Relaxed structures: GeSi3O8

In GeSi3O8, every Ge atom was replaced by Ti or Sn. Each began in the structure of GeSi3O8, and the atoms and the lattice relaxed within its symmetry.

GeSi3O8 (Cmmm), relaxed in r2SCAN (our DFT code):
{"group": "Cmmm", "cell": {"a": 5.973, "b": 6.019, "c": 5.445}, "sites": [["Ge", "2a", 0, 0, 0], ["O", "4i", 0, 0.3141, 0], ["O", "4j", 0, 0.3061, 0.5], ["O", "8o", 0.1982, 0, 0.2612], ["Si", "2d", 0, 0, 0.5], ["Si", "4l", 0, 0.5, 0.254]]}

GeSi3O8 (Cmmm), relaxed in rVV10 (VASP):
{"group": "Cmmm", "cell": {"a": 6.06, "b": 6.114, "c": 5.543}, "sites": [["Ge", "2a", 0, 0, 0], ["O", "4i", 0, 0.3155, 0], ["O", "4j", 0, 0.3068, 0.5], ["O", "8o", 0.198, 0, 0.2625], ["Si", "2d", 0, 0, 0.5], ["Si", "4l", 0, 0.5, 0.2544]]}

GeSi3O8 (Cmmm), relaxed in vdW-DF2 (VASP):
{"group": "Cmmm", "cell": {"a": 6.122, "b": 6.181, "c": 5.577}, "sites": [["Ge", "2a", 0, 0, 0], ["O", "4i", 0, 0.3166, 0], ["O", "4j", 0, 0.3081, 0.5], ["O", "8o", 0.1972, 0, 0.2631], ["Si", "2d", 0, 0, 0.5], ["Si", "4l", 0, 0.5, 0.2545]]}

TiSi3O8 (Cmmm), relaxed in r2SCAN (our DFT code):
{"group": "Cmmm", "cell": {"a": 6.012, "b": 6.115, "c": 5.504}, "sites": [["O", "4i", 0, 0.3185, 0], ["O", "4j", 0, 0.3055, 0.5], ["O", "8o", 0.2009, 0, 0.268], ["Si", "2d", 0, 0, 0.5], ["Si", "4l", 0, 0.5, 0.2559], ["Ti", "2a", 0, 0, 0]]}

TiSi3O8 (Cmmm), relaxed in rVV10 (VASP):
{"group": "Cmmm", "cell": {"a": 6.093, "b": 6.196, "c": 5.588}, "sites": [["O", "4i", 0, 0.3184, 0], ["O", "4j", 0, 0.3059, 0.5], ["O", "8o", 0.2004, 0, 0.2673], ["Si", "2d", 0, 0, 0.5], ["Si", "4l", 0, 0.5, 0.2555], ["Ti", "2a", 0, 0, 0]]}

TiSi3O8 (Cmmm), relaxed in vdW-DF2 (VASP):
{"group": "Cmmm", "cell": {"a": 6.15, "b": 6.258, "c": 5.625}, "sites": [["O", "4i", 0, 0.3191, 0], ["O", "4j", 0, 0.3072, 0.5], ["O", "8o", 0.1995, 0, 0.2675], ["Si", "2d", 0, 0, 0.5], ["Si", "4l", 0, 0.5, 0.2556], ["Ti", "2a", 0, 0, 0]]}

SnSi3O8 (Cmmm), relaxed in r2SCAN (our DFT code):
{"group": "Cmmm", "cell": {"a": 6.021, "b": 6.21, "c": 5.647}, "sites": [["O", "4i", 0, 0.325, 0], ["O", "4j", 0, 0.3058, 0.5], ["O", "8o", 0.2043, 0, 0.2773], ["Si", "2d", 0, 0, 0.5], ["Si", "4l", 0, 0.5, 0.2613], ["Sn", "2a", 0, 0, 0]]}

SnSi3O8 (Cmmm), relaxed in rVV10 (VASP):
{"group": "Cmmm", "cell": {"a": 6.104, "b": 6.304, "c": 5.75}, "sites": [["O", "4i", 0, 0.3257, 0], ["O", "4j", 0, 0.3064, 0.5], ["O", "8o", 0.204, 0, 0.2779], ["Si", "2d", 0, 0, 0.5], ["Si", "4l", 0, 0.5, 0.2616], ["Sn", "2a", 0, 0, 0]]}

SnSi3O8 (Cmmm), relaxed in vdW-DF2 (VASP):
{"group": "Cmmm", "cell": {"a": 6.159, "b": 6.373, "c": 5.79}, "sites": [["O", "4i", 0, 0.3261, 0], ["O", "4j", 0, 0.3079, 0.5], ["O", "8o", 0.2032, 0, 0.278], ["Si", "2d", 0, 0, 0.5], ["Si", "4l", 0, 0.5, 0.2618], ["Sn", "2a", 0, 0, 0]]}

SnSi3O8 (Cmmm), held on the lattice of GeSi3O8, relaxed in r2SCAN (our DFT code):
{"group": "Cmmm", "cell": {"a": 5.973, "b": 6.019, "c": 5.445}, "sites": [["O", "4i", 0, 0.3241, 0], ["O", "4j", 0, 0.3025, 0.5], ["O", "8o", 0.207, 0, 0.2772], ["Si", "2d", 0, 0, 0.5], ["Si", "4l", 0, 0.5, 0.2601], ["Sn", "2a", 0, 0, 0]]}

SnSi3O8 (Cmmm), held on the lattice of GeSi3O8, relaxed in rVV10 (VASP):
{"group": "Cmmm", "cell": {"a": 6.06, "b": 6.114, "c": 5.543}, "sites": [["O", "4i", 0, 0.3249, 0], ["O", "4j", 0, 0.3032, 0.5], ["O", "8o", 0.2066, 0, 0.2777], ["Si", "2d", 0, 0, 0.5], ["Si", "4l", 0, 0.5, 0.2603], ["Sn", "2a", 0, 0, 0]]}

SnSi3O8 (Cmmm), held on the lattice of GeSi3O8, relaxed in vdW-DF2 (VASP):
{"group": "Cmmm", "cell": {"a": 6.123, "b": 6.181, "c": 5.577}, "sites": [["O", "4i", 0, 0.3253, 0], ["O", "4j", 0, 0.3046, 0.5], ["O", "8o", 0.2057, 0, 0.2777], ["Si", "2d", 0, 0, 0.5], ["Si", "4l", 0, 0.5, 0.2602], ["Sn", "2a", 0, 0, 0]]}
